Relaxed structures: AgCuIn2Te4

In AgCuIn2Te4 at 4 GPa, every Te atom was replaced by S or Se. Each began in the structure of AgCuIn2Te4, and the atoms and the lattice relaxed at 4 GPa within its symmetry.

AgCuIn2Te4 (I-4), at 4 GPa, relaxed in LDA (SIESTA):
{"group": "I-4", "cell": {"a": 6.117, "c": 12.346}, "sites": [["Ag", "2a", 0, 0, 0], ["Cu", "2d", 0, 0.5, 0.75], ["In", "2b", 0, 0, 0.5], ["In", "2c", 0, 0.5, 0.25], ["Te", "8g", 0.2266, 0.2625, 0.8696]]}

AgCuIn2S4 (I-4), at 4 GPa, relaxed in HSE06 (our DFT code):
{"group": "I-4", "cell": {"a": 5.592, "c": 11.176}, "sites": [["Ag", "2a", 0, 0, 0], ["Cu", "2d", 0, 0.5, 0.75], ["In", "2b", 0, 0, 0.5], ["In", "2c", 0, 0.5, 0.25], ["S", "8g", 0.2339, 0.743, 0.6324]]}

AgCuIn2S4 (I-4), at 4 GPa, relaxed in PBEsol (our DFT code):
{"group": "I-4", "cell": {"a": 5.512, "c": 11.132}, "sites": [["Ag", "2a", 0, 0, 0], ["Cu", "2d", 0, 0.5, 0.75], ["In", "2b", 0, 0, 0.5], ["In", "2c", 0, 0.5, 0.25], ["S", "8g", 0.2328, 0.7335, 0.6326]]}

AgCuIn2S4 (I-4), at 4 GPa, relaxed in r2SCAN (our DFT code):
{"group": "I-4", "cell": {"a": 5.564, "c": 11.194}, "sites": [["Ag", "2a", 0, 0, 0], ["Cu", "2d", 0, 0.5, 0.75], ["In", "2b", 0, 0, 0.5], ["In", "2c", 0, 0.5, 0.25], ["S", "8g", 0.232, 0.7385, 0.6331]]}

AgCuIn2Se4 (I-4), at 4 GPa, relaxed in HSE06 (our DFT code):
{"group": "I-4", "cell": {"a": 5.843, "c": 11.647}, "sites": [["Ag", "2a", 0, 0, 0], ["Cu", "2d", 0, 0.5, 0.75], ["In", "2b", 0, 0, 0.5], ["In", "2c", 0, 0.5, 0.25], ["Se", "8g", 0.2354, 0.7395, 0.6316]]}

AgCuIn2Se4 (I-4), at 4 GPa, relaxed in PBEsol (our DFT code):
{"group": "I-4", "cell": {"a": 5.769, "c": 11.616}, "sites": [["Ag", "2a", 0, 0, 0], ["Cu", "2d", 0, 0.5, 0.75], ["In", "2b", 0, 0, 0.5], ["In", "2c", 0, 0.5, 0.25], ["Se", "8g", 0.2309, 0.2654, 0.8682]]}

AgCuIn2Se4 (I-4), at 4 GPa, relaxed in LDA (SIESTA):
{"group": "I-4", "cell": {"a": 5.752, "c": 11.636}, "sites": [["Ag", "2a", 0, 0, 0], ["Cu", "2d", 0, 0.5, 0.75], ["In", "2b", 0, 0, 0.5], ["In", "2c", 0, 0.5, 0.25], ["Se", "8g", 0.2316, 0.2647, 0.8686]]}
